Relaxed structures: W2SeTe3

In W2SeTe3, every W atom was replaced by Ti, V or Zr. Each began in the structure of W2SeTe3, and the atoms and the lattice relaxed within its symmetry.

W2SeTe3 (P-3m1), relaxed in PBE+D3(BJ):
{"group": "P-3m1", "cell": {"a": 3.442, "c": 27.023}, "sites": [["Se", "2d", "1/3", "2/3", 0.8114], ["Te", "2d", "1/3", "2/3", 0.3036], ["Te", "2d", "1/3", "2/3", 0.4405], ["Te", "2d", "1/3", "2/3", 0.9398], ["W", "2d", "1/3", "2/3", 0.1289], ["W", "2d", "1/3", "2/3", 0.628]]}

V2SeTe3 (P-3m1), held on the lattice of W2SeTe3, spin-polarized, relaxed in PBE+D3(BJ):
{"group": "P-3m1", "cell": {"a": 3.443, "c": 27.022}, "sites": [["Se", "2d", "1/3", "2/3", 0.8125], ["Te", "2d", "1/3", "2/3", 0.3057], ["Te", "2d", "1/3", "2/3", 0.438], ["Te", "2d", "1/3", "2/3", 0.9356], ["V", "2d", "1/3", "2/3", 0.1325], ["V", "2d", "1/3", "2/3", 0.6282]]}
